Relaxed structures: Tb2BiO2

Films of Tb2BiO2 with (101) faces were cut to different thicknesses. Each has the bulk's composition, and bare surfaces. The in-plane lattice was held at the bulk's, and all atoms relaxed.

Tb2BiO2 (I4/mmm), spin-polarized, relaxed in PBEsol:
{"group": "I4/mmm", "cell": {"a": 3.848, "c": 13.23}, "sites": [["Bi", "2a", 0, 0, 0], ["O", "4d", 0, 0.5, 0.25], ["Tb", "4e", 0, 0, 0.3341]]}

Tb2BiO2 (I4/mmm), spin-polarized, relaxed in r2SCAN:
{"group": "I4/mmm", "cell": {"a": 3.879, "c": 13.532}, "sites": [["Bi", "2a", 0, 0, 0], ["O", "4d", 0, 0.5, 0.25], ["Tb", "4e", 0, 0, 0.3331]]}

The (101) surface of Tb2BiO2 (I4/mmm), 3.7 Å film, spin-polarized, relaxed in PBEsol:
5
Lattice="7.153 -0.0004 0 -1.0348 3.7062 0 0 0 15.4689" pbc="T T F"
O 3.894 3.085 6.718
Tb 5.379 1.502 6.951
Bi 1.035 0.289 7.734
Tb 2.808 2.782 8.517
O 4.294 1.199 8.751

The (101) surface of Tb2BiO2 (I4/mmm), 3.7 Å film, spin-polarized, relaxed in r2SCAN:
5
Lattice="7.3047 0.0259 0 -1.0431 3.7359 0 0 0 15.4689" pbc="T T F"
O 3.995 3.129 6.711
Tb 5.491 1.533 6.96
Bi 1.058 0.295 7.734
Tb 2.886 2.819 8.509
O 4.382 1.223 8.757

The (101) surface of Tb2BiO2 (I4/mmm), 7.4 Å film, spin-polarized, relaxed in PBEsol:
10
Lattice="7.153 -0.0004 0 -1.0348 3.7062 0 0 0 19.1635" pbc="T T F"
O 4.114 3.146 6.637
Tb 5.592 1.561 6.737
Bi 1.229 0.343 7.989
O 4.757 1.328 8.653
Tb 3.168 2.882 8.689
Tb 6.054 1.69 10.474
O 4.464 3.244 10.511
Bi 1.875 0.524 11.174
Tb 3.63 3.011 12.427
O 5.108 1.426 12.526
